Relaxed structures: TiCo6Ge6

In TiCo6Ge6, a fraction x of the Ge atoms was replaced by Si. Every composition used one cell of 13 atoms with 6 of these sites, and the atoms and the lattice relaxed.

TiCo6Ge6 (P6/mmm), relaxed in PBEsol (Quantum ESPRESSO):
{"group": "P6/mmm", "cell": {"a": 4.951, "c": 7.62}, "sites": [["Co", "6i", 0, 0.5, 0.2487], ["Ge", "2c", "1/3", "2/3", 0], ["Ge", "2d", "1/3", "2/3", 0.5], ["Ge", "2e", 0, 0, 0.3337], ["Ti", "1a", 0, 0, 0]]}

TiCo6Si2Ge4 (P-6m2), relaxed in PBEsol (Quantum ESPRESSO):
{"group": "P-6m2", "cell": {"a": 4.912, "c": 7.525}, "sites": [["Co", "6n", 0, 0.5, 0.2483], ["Ge", "1c", "1/3", "2/3", 0], ["Ge", "1f", "2/3", "1/3", 0.5], ["Ge", "2g", 0, 0, 0.3349], ["Si", "1d", "1/3", "2/3", 0.5], ["Si", "1e", "2/3", "1/3", 0], ["Ti", "1a", 0, 0, 0]]}

TiCo6Si6 (P6/mmm), relaxed in PBEsol (Quantum ESPRESSO):
{"group": "P6/mmm", "cell": {"a": 4.805, "c": 7.398}, "sites": [["Co", "6i", 0, 0.5, 0.2493], ["Si", "2c", "1/3", "2/3", 0], ["Si", "2d", "1/3", "2/3", 0.5], ["Si", "2e", 0, 0, 0.3379], ["Ti", "1a", 0, 0, 0]]}
